Crystal record: TiTa5Ni2 (P-4m2)

This crystal was derived from TiTa5Pt2 (P-4m2) by replacing Pt by Ni.

The geometry is from r2SCAN (500 eV cutoff) under symmetry constraints. Values from the hybrid HSE06, PBEsol and the machine-learned potential PET-OMat-S follow a separate relaxation.

Computing times, on virtual CPUs of a shared AMD EPYC server
Method | k-points | One run
r2SCAN | 7×7×7 | 63 s on 1 CPU
PBEsol | 7×7×7 | 40 s on 1 CPU
HSE12s | 6×6×6 | 2.2 min on 4 CPUs
HSE06 | 6×6×6 | 88 s on 4 CPUs
PET-OMat-S | n/a | under 1 s on 1 CPU
One run is the wall time to compute the 8-atom cell from scratch, at fixed geometry with those k-points, plus any analysis of its bands, orbitals and charges, which differs between methods.

The properties listed below are for a state with no moment on Ni. HSE06 tends to make a metal's bands too wide and its moments too large, so a GGA is often nearer to measurement. The density of states is a broadened average over interpolated bands, and can be 20% or more from the value at the Fermi level itself.

Property | r2SCAN | HSE06 | PBEsol | PET-OMat-S
Formation energy (eV/atom) | −0.114 | −0.082 | −0.128 | −0.095
Volume per atom (Å³) | 15.97 | 15.96 | 15.70 | 16.21
Bulk modulus (GPa) | 204 | 206 | 208 | 179
Density of states within 0.4 eV of E_F (states/eV per atom) | 0.73 | 0.49 | 0.80 | n/a
Shear modulus (GPa) | 102 | 104 | 101 | 78
Debye temperature from elasticity (K) | 357 | 360 | 354 | 314

It has no band gap in r2SCAN, and the states at the Fermi level are mainly Ta d and Ni d. It has none in HSE12s or HSE06 either. The force field EAM disagrees on the shear modulus, giving 38 GPa.

At 0 K, PBEsol finds no imaginary vibration at the zone centre.

The crystal is tetragonal (P-4m2). Its primitive cell in fractional coordinates:
a, b, c = 5.059, 5.059, 4.992 Å; α, β, γ = 90°, 90°, 90°
Ti 0 0 0
Ta 0 0 0.5
Ta 0.5 0.2502 0.2508
Ta 0.2502 0.5 0.7492
Ta 0.5 0.7498 0.2508
Ta 0.7498 0.5 0.7492
Ni 0.5 0 0.755
Ni 0 0.5 0.245